Relaxed structures: Sc6Sn2Si

In Sc6Sn2Si, one Sc atom in 18 (12-fold site) was replaced by Ti, Y or Nb. All runs used one cell of 27 atoms, in which the atoms and the lattice relaxed.

Sc6Sn2Si (P31m), relaxed in PBEsol:
{"group": "P31m", "cell": {"a": 7.659, "c": 3.855}, "sites": [["Sc", "3c", 0, 0.2523, 0.0001], ["Sc", "3c", 0, 0.6113, 0.4999], ["Si", "1a", 0, 0, 0.5001], ["Sn", "2b", "1/3", "2/3", 0]]}

Sc6Sn2Si (P31m), relaxed in r2SCAN:
{"group": "P31m", "cell": {"a": 7.716, "c": 3.92}, "sites": [["Sc", "3c", 0, 0.3876, 0.5002], ["Sc", "3c", 0, 0.748, 0.9999], ["Si", "1a", 0, 0, 0.4999], ["Sn", "2b", "1/3", "2/3", 0.9999]]}

Sc6Sn2Si (P31m), relaxed in HSE06:
{"group": "P31m", "cell": {"a": 7.705, "c": 3.922}, "sites": [["Sc", "3c", 0, 0.386, 0.5002], ["Sc", "3c", 0, 0.7478, 0.9999], ["Si", "1a", 0, 0, 0.4999], ["Sn", "2b", "1/3", "2/3", 0.9998]]}

Ti substituting for Sc (12-fold site) in Sc6Sn2Si (P31m), 1 in 18, spin-polarized, relaxed in PBEsol:
27
Lattice="7.6335 0.0112 3.8424 -3.8067 6.5935 3.8418 -3.8265 -6.6052 3.8424" pbc="T T T"
Sc -1.504 -2.567 1.925
Si -0.001 0.001 1.917
Sc 2.975 0.018 1.925
Sc -1.508 2.612 1.896
Sc -2.873 -4.941 3.825
Sc 0.967 -1.675 3.844
Sc 5.715 0.017 3.825
Sc -2.838 4.916 3.847
Sc -1.917 -0.014 3.851
Sc 0.971 1.653 3.851
Sn -3.815 2.187 3.851
Sn 0.013 4.398 3.851
Sc -4.681 -0.031 5.739
Sc 2.367 4.039 5.739
Sc 2.294 -3.973 5.785
Sc -1.472 -2.562 5.785
Si 0.027 -0.047 5.785
Sc 2.955 -0.006 5.785
Sc -1.479 2.562 5.768
Sn 0.014 -4.342 7.684
Sn 3.754 -2.183 7.684
Ti 0.919 -1.592 7.679
Sc -1.883 -0.02 7.693
Sc 0.958 1.621 7.693
Sn -3.819 2.18 7.671
Sn 0.021 4.398 7.671
Si 0.036 -0.062 9.589

Ti substituting for Sc (12-fold site) in Sc6Sn2Si (P31m), 1 in 18, spin-polarized, relaxed in r2SCAN (doubtful):
27
Lattice="7.597 -0.0125 4.0244 -3.8098 6.5988 4.0255 -3.7877 -6.5854 4.0244" pbc="T T T"
Sc -1.54 -2.62 2.005
Si -0.019 0.032 2.01
Sc 3.039 0.024 2.005
Sc -1.546 2.678 2.004
Sc -2.884 -4.984 3.99
Sc 0.924 -1.6 3.991
Sc 5.758 0.006 3.99
Sn -3.807 2.19 4.03
Sn 0.007 4.392 4.03
Sc -2.885 4.997 4.041
Sc -1.841 -0.008 4.058
Sc 0.927 1.59 4.058
Sc 2.264 -3.922 6.04
Sc -4.607 -0.056 6.021
Sc -1.517 2.627 6.038
Sc 2.351 3.962 6.021
Sc -1.484 -2.635 6.058
Si 0.037 -0.063 6.064
Sc 3.024 -0.032 6.058
Sn -3.811 2.201 8.031
Sn 0 4.401 8.031
Sn 0.021 -4.358 8.056
Sn 3.764 -2.197 8.056
Ti 0.91 -1.576 8.074
Sc -1.842 0.012 8.055
Sc 0.911 1.601 8.055
Si 0.03 -0.052 10.044

Ti substituting for Sc (12-fold site) in Sc6Sn2Si (P31m), 1 in 18, spin-polarized, relaxed in HSE06 (doubtful):
27
Lattice="7.6352 -0.0041 3.9607 -3.8206 6.6175 3.9596 -3.8141 -6.6144 3.9607" pbc="T T T"
Sc -1.5 2.597 1.943
Sc -1.495 -2.569 1.975
Si -0.014 0.024 1.974
Sc 2.973 0.01 1.975
Sc -2.853 -4.957 3.944
Sc 0.955 -1.653 3.933
Sc 5.719 -0.008 3.944
Sc -1.911 -0.014 3.963
Sc 0.968 1.648 3.963
Sc -2.861 4.955 3.977
Sc -4.681 -0.037 5.926
Si 0.015 -0.026 5.931
Sc -1.486 2.574 5.921
Sc 2.373 4.036 5.926
Sc 2.305 -3.992 6.002
Sc -1.439 -2.572 5.957
Sc 2.947 -0.04 5.957
Sn 0.014 -4.383 7.931
Sn -3.8 -2.209 7.919
Sn 3.789 -2.203 7.931
Ti 0.9 -1.558 7.931
Sc -1.858 0.005 7.941
Sc 0.925 1.612 7.941
Sn -3.808 2.205 7.905
Sn 3.814 2.186 7.919
Sn -0.005 4.4 7.905
Si 0.024 -0.041 9.921

Y substituting for Sc (12-fold site) in Sc6Sn2Si (P31m), 1 in 18, relaxed in PBEsol:
27
Lattice="7.6987 -0.0013 3.8664 -3.8511 6.6702 3.8675 -3.8482 -6.668 3.8664" pbc="T T T"
Sc -1.471 -2.6 1.922
Si 0.009 -0.016 1.935
Sc 2.987 -0.026 1.922
Sc -1.484 2.57 1.949
Sc -2.888 5.002 3.844
Sc -2.865 -4.99 3.889
Sn 0.008 -4.438 3.876
Sn -3.766 -2.231 3.864
Sn 3.839 -2.226 3.876
Sc 0.967 -1.675 3.88
Sc -1.941 0.019 3.851
Sc 5.754 -0.013 3.889
Sc 0.954 1.69 3.851
Sn 3.815 2.146 3.864
Sc 2.362 -4.092 5.799
Sc -1.504 -2.604 5.793
Sc -4.673 0.031 5.821
Sc 3.007 0 5.793
Si -0.03 0.051 5.779
Sc -1.507 2.609 5.787
Sc 2.31 4.062 5.821
Sn -3.855 -2.213 7.717
Sc -1.95 0.012 7.729
Sc 0.965 1.695 7.729
Sn 3.844 2.232 7.717
Y 0.995 -1.724 7.751
Si -0.039 0.068 9.691

Y substituting for Sc (12-fold site) in Sc6Sn2Si (P31m), 1 in 18, relaxed in r2SCAN:
27
Lattice="7.7559 -0.0017 3.9339 -3.8797 6.7198 3.9344 -3.8765 -6.7177 3.9339" pbc="T T T"
Sc -1.482 -2.606 1.954
Si 0.006 -0.011 1.97
Sc 2.998 -0.02 1.954
Sc -1.489 2.579 1.992
Sn 0.007 -4.469 3.939
Sn -3.791 -2.247 3.931
Sn 3.867 -2.24 3.939
Sc 0.975 -1.688 3.941
Sc -1.954 0.02 3.923
Sc 0.96 1.702 3.923
Sn 3.842 2.16 3.931
Sc -2.91 5.041 3.917
Sc -2.89 -5.027 3.953
Sc 5.799 -0.011 3.953
Sc 2.384 -4.129 5.892
Sc -1.513 -2.618 5.891
Sc -4.719 0.03 5.928
Si -0.024 0.042 5.88
Sc 3.024 0.001 5.891
Sc -1.512 2.619 5.886
Sc 2.333 4.102 5.928
Sn -3.883 -2.228 7.856
Y 1.007 -1.744 7.885
Sc -1.963 0.013 7.862
Sc 0.97 1.707 7.862
Sn 3.871 2.248 7.856
Si -0.036 0.062 9.856

Y substituting for Sc (12-fold site) in Sc6Sn2Si (P31m), 1 in 18, relaxed in HSE06:
27
Lattice="7.7471 -0.0003 3.934 -3.8736 6.7093 3.9337 -3.8733 -6.7093 3.934" pbc="T T T"
Sc -1.477 -2.587 1.952
Si 0.005 -0.009 1.97
Sc 2.979 -0.014 1.952
Sc -1.479 2.562 1.998
Sc -2.888 -5.02 3.948
Sn 0.007 -4.46 3.938
Sn -3.792 -2.241 3.93
Sn 3.859 -2.236 3.938
Sc 0.976 -1.69 3.937
Sc -1.95 0.019 3.927
Sc 5.791 -0.008 3.948
Sc 0.958 1.698 3.927
Sn 3.837 2.164 3.93
Sc -2.905 5.032 3.917
Sc 2.385 -4.131 5.892
Sc -1.511 -2.606 5.887
Sc -4.72 0.031 5.935
Si -0.017 0.03 5.888
Sc 3.012 0.005 5.887
Sc -1.502 2.602 5.881
Sc 2.333 4.103 5.935
Sn -3.878 -2.225 7.856
Y 1.011 -1.751 7.888
Sc -1.96 0.013 7.862
Sc 0.969 1.704 7.862
Sn 3.866 2.246 7.856
Si -0.032 0.056 9.848

Nb substituting for Sc (12-fold site) in Sc6Sn2Si (P31m), 1 in 18, relaxed in PBEsol:
27
Lattice="7.649 0.0153 3.8291 -3.8105 6.5999 3.8277 -3.8378 -6.6165 3.8291" pbc="T T T"
Sc -1.485 -2.58 1.92
Si 0.022 -0.038 1.912
Sc 2.977 -0.004 1.92
Sc -1.531 2.651 1.854
Sc -2.872 -4.949 3.84
Sc -1.922 -0.014 3.811
Sc 5.722 0.013 3.84
Sc 0.973 1.658 3.811
Sc -2.836 4.912 3.792
Sc 0.978 -1.695 3.872
Sc -4.711 -0.035 5.689
Si 0.007 -0.011 5.749
Sc -1.481 2.565 5.736
Sc 2.386 4.062 5.689
Sc 2.286 -3.959 5.808
Sc -1.45 -2.553 5.796
Sc 2.936 -0.021 5.796
Sn -3.823 2.167 7.645
Sn 0.035 4.394 7.645
Sn 0.001 -4.375 7.661
Sn -3.824 -2.212 7.654
Sn 3.788 -2.188 7.661
Nb 0.901 -1.56 7.652
Sc -1.872 -0.028 7.668
Sc 0.961 1.607 7.668
Sn 3.828 2.206 7.654
Si 0.016 -0.028 9.574

Nb substituting for Sc (12-fold site) in Sc6Sn2Si (P31m), 1 in 18, relaxed in r2SCAN:
27
Lattice="7.7062 0.0174 3.8942 -3.8376 6.6469 3.8934 -3.8682 -6.6651 3.8942" pbc="T T T"
Sc -1.486 -2.595 1.95
Si 0.018 -0.031 1.944
Sc 2.99 -0.011 1.95
Sc -1.538 2.663 1.869
Sc -2.895 -4.989 3.898
Sc 0.981 -1.7 3.943
Sc -1.934 -0.014 3.882
Sc 5.768 0.012 3.898
Sc 0.979 1.668 3.882
Sc -2.859 4.953 3.851
Sc -4.746 -0.035 5.79
Sc -1.492 2.584 5.833
Sc 2.403 4.093 5.79
Sc 2.302 -3.987 5.925
Sc -1.458 -2.565 5.893
Si 0.005 -0.008 5.854
Sc 2.95 -0.02 5.893
Sn -0.003 -4.407 7.79
Sn -3.858 -2.233 7.781
Sn 3.818 -2.201 7.79
Nb 0.902 -1.562 7.782
Sc -1.883 -0.036 7.799
Sc 0.973 1.613 7.799
Sn -3.849 2.181 7.782
Sn 3.862 2.224 7.781
Sn 0.035 4.424 7.782
Si 0.017 -0.029 9.73

Nb substituting for Sc (12-fold site) in Sc6Sn2Si (P31m), 1 in 18, relaxed in HSE06:
27
Lattice="7.6926 0.02 3.8971 -3.8289 6.6318 3.8969 -3.8636 -6.652 3.8971" pbc="T T T"
Sc -1.467 -2.582 1.95
Si 0.018 -0.031 1.946
Sc 2.97 -0.021 1.95
Sc -1.526 2.644 1.85
Sc -2.85 4.937 3.842
Sc -2.891 -4.978 3.892
Sc -1.933 -0.015 3.887
Sc 5.756 0.015 3.892
Sc 0.979 1.667 3.887
Sc 0.978 -1.694 3.964
Sc -4.739 -0.033 5.798
Sc -1.487 2.576 5.835
Sc 2.398 4.088 5.798
Sc -1.451 -2.549 5.895
Si -0.001 0.001 5.865
Sc 2.933 -0.018 5.895
Sc 2.295 -3.974 5.96
Sn -0.01 -4.392 7.797
Sn -3.855 -2.233 7.781
Sn 3.809 -2.187 7.797
Nb 0.894 -1.549 7.783
Sc -1.876 -0.045 7.81
Sc 0.977 1.602 7.81
Sn -3.84 2.172 7.793
Sn 3.861 2.222 7.781
Sn 0.039 4.412 7.793
Si 0.021 -0.037 9.732
